Relaxed structures: Ag2Te

The crystal structure of Ag2Te was changed from P21/c to Cmce or I4/mmm. The composition was held, and the atoms and the lattice relaxed within each structure's symmetry.

Ag2Te (P21/c), relaxed in r2SCAN+rVV10 (VASP):
{"group": "P2_1/c", "cell": {"a": 7.96, "b": 4.455, "c": 9.039, "beta": 122.28}, "sites": [["Ag", "4e", 0.0324, 0.122, 0.6582], ["Ag", "4e", 0.3332, 0.6448, 0.8455], ["Te", "4e", 0.2741, 0.1448, 0.0332]]}

Ag2Te (P21/c), relaxed in LDA (CP2K):
{"group": "P2_1/c", "cell": {"a": 7.787, "b": 4.385, "c": 8.982, "beta": 122.63}, "sites": [["Ag", "4e", 0.0363, 0.1166, 0.6599], ["Ag", "4e", 0.3295, 0.6373, 0.8467], ["Te", "4e", 0.2781, 0.138, 0.0369]]}

Ag2Te (Cmce), unstable to distortion according to a learned potential, relaxed in r2SCAN (VASP):
{"group": "Cmce", "cell": {"a": 5.055, "b": 7.484, "c": 7.574}, "sites": [["Ag", "8f", 0, 0.1417, 0.6422], ["Te", "4a", 0, 0, 0]]}

Ag2Te (Cmce), unstable to distortion according to a learned potential, relaxed in r2SCAN+rVV10 (VASP):
{"group": "Cmce", "cell": {"a": 5.03, "b": 7.448, "c": 7.511}, "sites": [["Ag", "8f", 0, 0.1425, 0.6419], ["Te", "4a", 0, 0, 0]]}

Ag2Te (I4/mmm), unstable to distortion according to a learned potential, relaxed in r2SCAN (VASP):
{"group": "I4/mmm", "cell": {"a": 4.825, "c": 6.433}, "sites": [["Ag", "4d", 0, 0.5, 0.25], ["Te", "2a", 0, 0, 0]]}

Ag2Te (I4/mmm), unstable to distortion according to a learned potential, relaxed in r2SCAN+rVV10 (VASP):
{"group": "I4/mmm", "cell": {"a": 4.848, "c": 6.246}, "sites": [["Ag", "4d", 0, 0.5, 0.25], ["Te", "2a", 0, 0, 0]]}

Ag2Te (I4/mmm), unstable to distortion according to a learned potential, relaxed in LDA (CP2K) (doubtful: it relaxed to a cell whose proportions differ from the given one's by over 8%):
{"group": "I4/mmm", "cell": {"a": 4.851, "c": 5.954}, "sites": [["Ag", "4d", 0, 0.5, 0.25], ["Te", "2a", 0, 0, 0]]}
